Crystal record: Li3CuC2O6 (P-3m1)

This crystal was derived from Na2CO3 (P63/mmc) by replacing 75% of the Na by Li in an ordered pattern, then replacing Na by Cu.

We optimised the atoms and lattice with plane-wave HSE06 in our DFT code, keeping the symmetry. We then ran G0W0@HSE06 (VASP) on the result. For comparison we relaxed it with r2SCAN (our DFT code).

Computing times, on virtual CPUs of a shared Intel Xeon server
Method | k-points | One run
HSE06 (our DFT code) | 6×6×4 | 9.1 min on 2 CPUs
r2SCAN (our DFT code) | 6×6×4 | 56 s on 1 CPU
r2SCAN+D3(BJ) (our DFT code) | 6×6×4 | 48 s on 1 CPU
RS-DDH (VASP) | 3×3×2 | not given
G0W0@HSE06 (VASP) | 3×3×2 | not given
evGW0@r2SCAN (VASP) | 3×3×2 | not given
RPA@r2SCAN (VASP) | n/a | not given
G0W0+BSE (VASP) | 6×6×4 | not given
One run is the wall time to compute the 12-atom cell from scratch, at fixed geometry with those k-points, plus any analysis of its bands, orbitals and charges, which differs between methods. One run of RS-DDH (VASP) leaves out the run for its permittivity. The time of a method with +BSE in its name includes its semilocal bands and screening, but not the run whose gap it borrows. The RPA's time for a cell covers about twenty starts of its program, on the primitive cell and several k-meshes, which count as one run.

A machine-learned potential finds that this structure, once disturbed, distorts and gains at least 136 meV per atom. The G0W0@HSE06 gap is rough, as its basis and k-mesh aren't fully converged. The formation energy's elemental references include diamond-cubic C.

data_Li3CuC2O6
_symmetry_space_group_name_H-M 'P-3m1'
_symmetry_Int_Tables_number 164
_cell_length_a 4.89
_cell_length_b 4.89
_cell_length_c 5.987
_cell_angle_alpha 90
_cell_angle_beta 90
_cell_angle_gamma 120
loop_
_atom_site_label
_atom_site_fract_x
_atom_site_fract_y
_atom_site_fract_z
C1 0.6667 0.3333 0.232
O1 0.3653 0.1826 0.2303
Li1 0.3333 0.6667 0.2276
Cu1 0 0 0.5
Li2 0 0 0

Li has 6 O at 2.07 to 2.45 Å; Cu has 6 O at 2.24 Å; C has 3 O at 1.28 Å.

Band gap (eV): HSE06 gives 3.06, G0W0@HSE06 gives 3.88, r2SCAN gives 1.37
Formation energy (eV/atom): HSE06 gives −1.504, r2SCAN gives −1.544
Volume per atom (Å³): HSE06 gives 10.33, r2SCAN gives 10.10
Harmonic-mean electron mass (m_e): HSE06 gives 0.839, r2SCAN gives 0.857

In HSE06 the gap is nearly direct. The self-consistent evGW0@r2SCAN in the program VASP gives a band gap of 3.36 eV. Excitons were added by the Bethe-Salpeter equation (G0W0+BSE, in VASP), on r2SCAN bands moved rigidly to the gap of G0W0@HSE06. In tests, such excitons' binding energies lay 10 to 90% above those of published calculations. The ions are held still. In a polar crystal their screening weakens the real binding, at times severalfold if it is well under 1 eV. In G0W0+BSE, the lowest direct exciton's binding energy is 1.32 eV. The binding energy counts from the smallest direct gap, and that exciton is dark or weak.

At 0 K, PBEsol in our DFT code finds it unstable, with imaginary vibration at the zone centre (down to 253i cm⁻¹). The RPA's numerical error is about 5 meV per atom in a crystal with a clear gap and 15 in one without, or at times three times that, so it doesn't resolve smaller differences. In RPA@r2SCAN (VASP), at the HSE06 geometry, this crystal's formation energy from the elements is −1.547 eV/atom.